Relaxed structures: BaVS3

In BaVS3, every V atom was replaced by Ti, Mn or Ta. Each began in the structure of BaVS3, and the atoms and the lattice relaxed within its symmetry.

BaVS3 (P63/mmc), spin-polarized, unstable to distortion according to a learned potential, relaxed in PBEsol (VASP):
{"group": "P6_3/mmc", "cell": {"a": 6.584, "c": 5.571}, "sites": [["Ba", "2d", "1/3", "2/3", 0.75], ["S", "6h", 0.1661, 0.3322, 0.25], ["V", "2a", 0, 0, 0]]}

BaTiS3 (P63/mmc), unstable to distortion according to a learned potential, relaxed in PBEsol (VASP):
{"group": "P6_3/mmc", "cell": {"a": 6.637, "c": 5.722}, "sites": [["Ba", "2d", "1/3", "2/3", 0.75], ["S", "6h", 0.1687, 0.3374, 0.25], ["Ti", "2a", 0, 0, 0]]}

BaMnS3 (P63/mmc), spin-polarized, relaxed in PBEsol (VASP):
{"group": "P6_3/mmc", "cell": {"a": 6.568, "c": 5.562}, "sites": [["Ba", "2d", "1/3", "2/3", 0.75], ["Mn", "2a", 0, 0, 0], ["S", "6h", 0.1626, 0.3252, 0.25]]}

BaTaS3 (P63/mmc), relaxed in PBEsol (VASP):
{"group": "P6_3/mmc", "cell": {"a": 6.779, "c": 5.638}, "sites": [["Ba", "2d", "1/3", "2/3", 0.75], ["S", "6h", 0.1729, 0.3458, 0.25], ["Ta", "2a", 0, 0, 0]]}

BaTaS3 (P63/mmc), held on the lattice of BaVS3, relaxed in PBEsol (VASP):
{"group": "P6_3/mmc", "cell": {"a": 6.584, "c": 5.572}, "sites": [["Ba", "2d", "1/3", "2/3", 0.75], ["S", "6h", 0.1769, 0.3538, 0.25], ["Ta", "2a", 0, 0, 0]]}
